Al3In2Ga3N8 (P-4)

Al3In2Ga3N8 was modelled from In5Ga3N8 (P-4; itself made from Ga3AlN4 by substitution) by replacing 60% of the In by Al in an ordered pattern.

How was it computed?
PBE: plane-wave DFT (VASP), gave the structure
HSE06@PBE: hybrid DFT (GPAW), at the PBE geometry
MACE-MPA-0: machine-learned potential, relaxed for itself

Computing times, on virtual CPUs of a shared server
Method | k-points | One run
PBE (VASP) | 6×6×3 | not given
SCAN (VASP) | 6×6×3 | not given
HSE06@PBE (GPAW) | 3×3×2 | 2.3 min on 4 CPUs
MACE-MPA-0 | n/a | under 1 s on 1 CPU
One run is the wall time to compute the 16-atom cell from scratch, at fixed geometry with those k-points, plus any analysis of its bands, orbitals and charges, which differs between methods.

Where are the atoms?
The crystal is tetragonal (P-4). Its primitive cell in POSCAR format:
Al3In2Ga3N8
1.0
0 -4.6156 0
4.6156 0 0
0 0 9.2337
N Ga In Al
8 3 2 3
Direct
0.2775 0.7369 0.3693
0.7225 0.2631 0.3693
0.2705 0.2566 0.1362
0.7295 0.7434 0.1362
0.2566 0.7295 0.8638
0.7434 0.2705 0.8638
0.2631 0.2775 0.6307
0.7369 0.7225 0.6307
0 0.5 0.2524
0.5 0.5 0
0.5 0 0.7476
0 0 0
0 0 0.5
0.5 0 0.2525
0 0.5 0.7475
0.5 0.5 0.5

Al has 4 N at 1.92 Å; In has 4 N at 2.13 to 2.14 Å; Ga has 4 N at 1.99 to 2.00 Å.

What is known of its stability?
At 0 K, MACE-MPA-0 finds no imaginary vibration in a supercell of 64 atoms. Its PBE energy of mixing from In5Ga3N8 and Al5Ga3N8 in the P-4 structure is +39 meV/atom.

What does the calculation predict?
Property | Method and value
Band gap (eV) | PBE gives 1.63, HSE06@PBE gives 2.76
Formation energy (eV/atom) | PBE gives −0.619, MACE-MPA-0 gives −0.690
Volume per atom (Å³) | PBE gives 12.29, MACE-MPA-0 gives 12.21
Bulk modulus (GPa) | MACE-MPA-0 gives 171
Harmonic-mean electron mass (m_e) | PBE gives 0.177

In PBE the valence edge is mainly N p.